Cubic VCrIrSi from first principles

The starting structure is a calculated one from the Open Quantum Materials Database.

Method
We optimised the atoms and lattice with plane-wave r2SCAN in VASP, keeping the symmetry. We then ran MS2 (GPAW) on the result. For comparison we relaxed it with PBEsol (VASP) and the machine-learned potential PET-OMat-S.

Computing times, on virtual CPUs of a shared AMD EPYC server
Method | k-points | One run
r2SCAN (VASP) | 10×10×10 | not given
r2SCAN (GPAW) | 10×10×10 | 67 s on 8 CPUs
PBEsol (VASP) | 10×10×10 | not given
MS2 (GPAW) | 10×10×10 | 2.9 min on 2 CPUs
HSE06 (VASP) | 10×10×10 | not given
PET-OMat-S | n/a | under 1 s on 1 CPU
PBEsol+DMFT (w2dynamics) | 10×10×10 | not given
One run is the wall time to compute the 4-atom cell from scratch, at fixed geometry with those k-points, plus any analysis of its bands, orbitals and charges, which differs between methods. HSE06 (VASP) takes its exact exchange from every second k-point along each axis. DMFT's k-points and times are for primitive cells, which can have fewer atoms, and one run covers its bands and all the iterations of its loop.

The properties listed below are for a state with no moment on Cr. The density of states is a broadened average over interpolated bands, and can be 20% or more from the value at the Fermi level itself.

Properties
Method | Formation energy (eV/atom) | Bulk modulus (GPa) | Density of states within 0.4 eV of E_F (states/eV per atom) | Shear modulus (GPa)
r2SCAN | −0.478 | n/a | 0.40 | n/a
PBEsol | −0.501 | 277 | 0.54 | 91
PET-OMat-S | −0.461 | 249 | n/a | 90
MS2 | n/a | n/a | 0.36 | n/a

The hybrid HSE06 in the program VASP disagrees on the density of states within 0.4 eV of E_F, giving 0.10 states/eV per atom.

Stability
At 0 K, PBEsol finds no imaginary vibration at the zone centre.

Structure
The crystal is cubic (F-43m). Its primitive cell in extended XYZ format, in Å:
4
Lattice="0 2.9228 2.9228 2.9228 0 2.9228 2.9228 2.9228 0" pbc="T T T"
Si 2.923 2.923 2.923
V 0 0 0
Cr 4.384 4.384 4.384
Ir 1.461 1.461 1.461